Trigonal HfZrN2 from first principles

The starting structure is that of HfN (F-43m), with half of the Hf replaced by Zr in one ordered arrangement.

Method
VASP relaxed the cell in PBEsol, with PBE PAW potentials (N, Zr_sv, Hf_pv), a 520 eV cutoff, Gaussian smearing of 0.1 eV. A copy was also relaxed with the machine-learned potential PET-MAD-S 1.6.

Computing times, on virtual CPUs of a shared server
Method | k-points | One run
PBEsol (VASP) | 12×12×12 | 72 s on 1 CPU
r2SCAN (VASP) | 12×12×12 | 2.5 min on 2 CPUs
PET-MAD-S 1.6 | n/a | under 1 s on 1 CPU
One run is the wall time to compute the 4-atom cell from scratch, at fixed geometry with those k-points, plus any analysis of its bands, orbitals and charges, which differs between methods.

The plasma energy is the unscreened one, from the bands' slopes on the Fermi surface, which was sampled on a fine grid of its own, and not on the k-mesh. It is not the plasmon's energy, which is shifted by transitions between bands. Among metals that have been measured, Drude fits to optical data mostly come within 10% of such values for simple and noble metals. They are up to about 40% lower for transition metals and their compounds, and lower still for strongly correlated ones. The mean over directions is a root mean square. Spin-orbit coupling can matter with Hf: in tests on metals with 5d elements, it lowered the plasma energy by 5% typically and 17% at most. The product ρλ of resistivity and mean free path follows from the Fermi surface alone, which was sampled on a fine grid of its own, and not on the k-mesh. It assumes one mean free path λ for all electrons, and gives neither ρ nor λ by itself. The smaller it is, the less resistivity a thin film's or wire's surfaces add. As a guide to real films it is rough: among metals that have been measured, fits to resistivity against thickness match it for some, and are larger for most, at times tenfold. The mean over directions is a harmonic one. Spin-orbit coupling can matter with Hf: in tests on W and Pt, it raised ρλ by 10 to 25%.

Structure
The crystal is trigonal (R3m). Its primitive cell in POSCAR format:
HfZrN2
1.0
-3.4594 0 0
1.7297 -2.996 0
1.7297 0.9986 5.6557
N Zr Hf
2 1 1
Direct
0.2455 0.6227 0.8682
0.2543 0.1272 0.3815
0.0005 0.0003 0.0008
0.9997 0.4998 0.4995

Stability
At 0 K, PBEsol finds no imaginary vibration at the zone centre.

Properties
Method | Formation energy (eV/atom) | Volume per atom (Å³) | Drude plasma energy (mean over directions), in eV | Resistivity times mean free path, ρλ (mean over directions), in 10⁻¹⁶ Ω m²
PBEsol | −1.585 | 14.65 | 5.15 | 12.6
PET-MAD-S 1.6 | −1.656 | 15.02 | n/a | n/a

It has no band gap in PBEsol, and the states at the Fermi level are mainly Zr d and Hf d.